MgAgAl4 (C2/m)

The starting structure is a calculated one from the Alexandria database (agm005888048).

Method
Structure relaxed by r2SCAN in our DFT code. Relaxed separately: PBEsol (our DFT code), the machine-learned potential PET-MAD-S 1.6 and BEEF-vdW (VASP).

Computing times, on virtual CPUs of a shared AMD EPYC server
Method | k-points | One run
r2SCAN (our DFT code) | 10×10×8 | 73 s on 1 CPU
r2SCAN (VASP) | 10×10×8 | not given
PBEsol (our DFT code) | 10×10×8 | 70 s on 1 CPU
BEEF-vdW (VASP) | 10×10×8 | not given
r2SCAN+D4 (our DFT code) | 10×10×8 | 33 s on 1 CPU
r2SCAN+D4 (VASP) | 10×10×8 | not given
HSE06 (our DFT code) | 8×8×7 | 41 s on 4 CPUs
PET-MAD-S 1.6 | n/a | under 1 s on 1 CPU
One run is the wall time to compute the 6-atom cell from scratch, at fixed geometry with those k-points, plus any analysis of its bands, orbitals and charges, which differs between methods.

BEEF-vdW is a GGA with nonlocal correlation for dispersion forces, fitted with surface chemistry in mind. The density of states is a broadened average over interpolated bands, and can be 20% or more from the value at the Fermi level itself.

Structure
The crystal is monoclinic (C2/m). Its primitive cell in extended XYZ format, in Å:
6
Lattice="2.4936 -4.3388 0.0029 2.4936 4.3388 0.0029 -1.6984 0 4.7406" pbc="T T T"
Mg 0 0 0
Al 2.494 -1.458 0.003
Al 2.494 1.458 0.003
Al 1.644 -2.83 2.373
Al 1.644 2.83 2.373
Ag 1.644 0 2.373

Properties
Formation energy (eV/atom): r2SCAN gives 0.029, PBEsol gives −0.008, PET-MAD-S 1.6 gives 0.027, BEEF-vdW gives 0.021
Volume per atom (Å³): r2SCAN gives 17.10, PBEsol gives 17.07, PET-MAD-S 1.6 gives 16.89, BEEF-vdW gives 17.61
Bulk modulus (GPa): PBEsol gives 78, PET-MAD-S 1.6 gives 72
Density of states at E_F (states/eV per atom): r2SCAN gives 0.35, PBEsol gives 0.37, BEEF-vdW gives 0.37
Shear modulus (GPa): PBEsol gives 27, PET-MAD-S 1.6 gives 27
Debye temperature from elasticity (K): PBEsol gives 343, PET-MAD-S 1.6 gives 339
Highest phonon at Γ (cm⁻¹): r2SCAN gives 314, PBEsol gives 308, PET-MAD-S 1.6 gives 328

It has no band gap in r2SCAN. It has none in HSE06 either.

Stability
At 0 K, r2SCAN finds no imaginary vibration at the zone centre. In r2SCAN it is unstable against its elements.